Monoclinic La4C4SO3 from first principles

La4C4SO3 was modelled from LaCO (C2/m) by replacing 25% of the O by S in an ordered pattern.

The geometry is from r2SCAN (our DFT code, 500 eV cutoff) under symmetry constraints. Single-point runs followed with the hybrid HSE06 (VASP). Values from PBEsol (our DFT code) follow a separate relaxation.

Computing times, on virtual CPUs of a shared AMD EPYC server
Method | k-points | One run
r2SCAN (our DFT code) | 7×4×7 | 3.2 min on 1 CPU
PBEsol (our DFT code) | 7×4×7 | 1.7 min on 1 CPU
r2SCAN+D3(BJ) (our DFT code) | 7×4×7 | 1.9 min on 1 CPU
HSE06 (VASP) | 4×2×4 | not given
RS-DDH+SOC (our DFT code) | 4×2×4 | 5.5 min on 4 CPUs
One run is the wall time to compute the 12-atom cell from scratch, at fixed geometry with those k-points, plus any analysis of its bands, orbitals and charges, which differs between methods. One run of RS-DDH+SOC (our DFT code) leaves out the run for its permittivity.

The formation energy's elemental references include diamond-cubic C and the S8 molecule.

The crystal is monoclinic (Cm). Its primitive cell in POSCAR format:
La4C4SO3
1.0
0 4.0585 0
-7.8637 0 -0.1275
3.3121 2.0293 7.2816
C S O La
4 1 3 4
Direct
0.7225 0.8122 0.5549
0.2196 0.3415 0.5607
0.791 0.6552 0.4179
0.2712 0.1684 0.4576
0.562 0.3031 0.876
0.0684 0.794 0.8632
0.9321 0.1951 0.1358
0.4466 0.7649 0.1069
0.8944 0.9243 0.2111
0.3774 0.3895 0.2452
0.6053 0.6106 0.7894
0.1094 0.0411 0.7813

Property | r2SCAN | HSE06 | PBEsol
Band gap (eV) | 2.86 | 3.65 | 2.36
Formation energy (eV/atom) | −1.876 | n/a | −1.601
Volume per atom (Å³) | 19.22 | n/a | 18.45
Mean static permittivity | 17.2 | n/a | 17.3
Bulk modulus (GPa) | n/a | n/a | 59
Mean electronic permittivity | 4.59 | n/a | 5.19

In r2SCAN the gap is nearly direct in this ordered cell; the valence edge is mainly S p and C p; the conduction edge is mainly La d and C p. TASK in the program GPAW has no result, as it didn't converge within the allowed steps.

At 0 K, r2SCAN finds no imaginary vibration at the zone centre.